Rh3Sn (Pm-3m)

Rh3Sn was built from Ni3Sn (Pm-3m) by replacing Ni by Rh.

How was it computed?
r2SCAN: meta-GGA DFT (our DFT code), gave the structure
HSE06: hybrid DFT (our DFT code), relaxed for itself

Computing times, on virtual CPUs of a shared AMD EPYC server
Method | k-points | One run
r2SCAN (our DFT code) | 10×10×10 | 18 s on 1 CPU
TPSS (VASP) | 10×10×10 | not given
HSE06 (our DFT code) | 8×8×8 | 31 s on 4 CPUs
PBEsol+DMFT (w2dynamics) | 16×16×16 | not given
One run is the wall time to compute the 4-atom cell from scratch, at fixed geometry with those k-points, plus any analysis of its bands, orbitals and charges, which differs between methods. DMFT's k-points and times are for primitive cells, which can have fewer atoms, and one run covers its bands and all the iterations of its loop.

The plasma energy is the unscreened one, from the bands' slopes on the Fermi surface, which was sampled on a fine grid of its own, and not on the k-mesh. It is not the plasmon's energy, which is shifted by transitions between bands. Among metals that have been measured, Drude fits to optical data mostly come within 10% of such values for simple and noble metals. They are up to about 40% lower for transition metals and their compounds, and lower still for strongly correlated ones. The resistivity is only the part that phonons cause in a perfect, ordered crystal, by the Boltzmann equation with harmonic phonons and no thermal expansion. In tests, half of 74 compounds measured 1.1 to 2 times r2SCAN's value, or 1.2 to 2.1 times PBEsol's, in part from their defects. A quarter measured more, carbides often several times as much, and a few about a third less than was computed. HSE06 tends to make a metal's bands too wide and its moments too large, so a GGA is often nearer to measurement.

Where are the atoms?
{"space_group": "Pm-3m (No. 221)", "abc_angstrom": [3.923, 3.923, 3.923], "angles": [90, 90, 90], "sites": [["Rh", "3c", 0, 0.5, 0.5], ["Sn", "1a", 0, 0, 0]]}

What is known of its stability?
At 0 K, r2SCAN finds no imaginary vibration in a supercell of 256 atoms.

What does the calculation predict?
Method | Formation energy (eV/atom) | Volume per atom (Å³) | Resistivity from phonons at 300 K (mean over directions), in μΩ cm | Drude plasma energy (mean over directions), in eV
r2SCAN | −0.246 | 15.10 | 21.5 | 4.97
HSE06 | −0.408 | 14.90 | n/a | n/a

It has no band gap in r2SCAN, and the states at the Fermi level are mainly Rh d. It has none in HSE06 either. Dynamical mean-field theory (PBEsol+DMFT in w2dynamics; U = 4.5 eV and J = 0.67 eV on Rh d) describes the paramagnet at 600 K. Such results depend on U and J. The paramagnet is a Fermi liquid. It has a mass enhancement of 1.2 and no large unscreened d moment.